Computed properties of TiCoPt2 (P4mm)

TiCoPt2 was built from TiCoCu2 (P4mm; itself made from TiCu by substitution) by replacing Cu by Pt.

Method
We optimised the atoms and lattice with plane-wave PBEsol in VASP, keeping the symmetry. We then ran revTPSS (VASP) on the result. For comparison we relaxed it with the machine-learned potential MACE-MPA-0.

Computing times, on virtual CPUs of a shared server
Method | k-points | One run
PBEsol (VASP) | 12×12×7 | 4.4 min on 1 CPU
revTPSS (VASP) | 12×12×7 | 16 min on 2 CPUs
MACE-MPA-0 | n/a | under 1 s on 1 CPU
One run is the wall time to compute the 4-atom cell from scratch, at fixed geometry with those k-points, plus any analysis of its bands, orbitals and charges, which differs between methods.

A machine-learned potential finds that this structure, once disturbed, distorts and gains at least 60 meV per atom. The density of states is a broadened average over interpolated bands, and can be 20% or more from the value at the Fermi level itself. The Fermi velocity is from interpolated bands, which at times puts it 10 to 20% too low. Bulk TiCoPt2 was computed with parallel spins. At its relaxed geometry under PBEsol, the lower of two antiparallel starts ends within 15 meV per magnetic atom, so the true order is left open.

Structure
The crystal is tetragonal (P4mm). Its primitive cell in fractional coordinates:
a, b, c = 3.223, 3.223, 5.436 Å; α, β, γ = 90°, 90°, 90°
Ti 0.5 0.5 0.617
Co 0 0 0.3678
Pt 0 0 0.8599
Pt 0.5 0.5 0.1554

Properties
Property | PBEsol | MACE-MPA-0 | revTPSS
Formation energy (eV/atom) | −0.462 | −0.483 | n/a
Spin moment per atom (μB) | 0.33 | n/a | 0.34
Volume per atom (Å³) | 14.12 | 14.66 | n/a
Density of states at E_F (states/eV per atom) | 0.69 | n/a | 0.62
Mean Fermi velocity (10⁵ m/s) | 2.2 | n/a | 2.4

It has no band gap in PBEsol, and the states at the Fermi level are mainly Co d and Pt d.

Stability
At 0 K, MACE-MPA-0 finds it unstable against strain.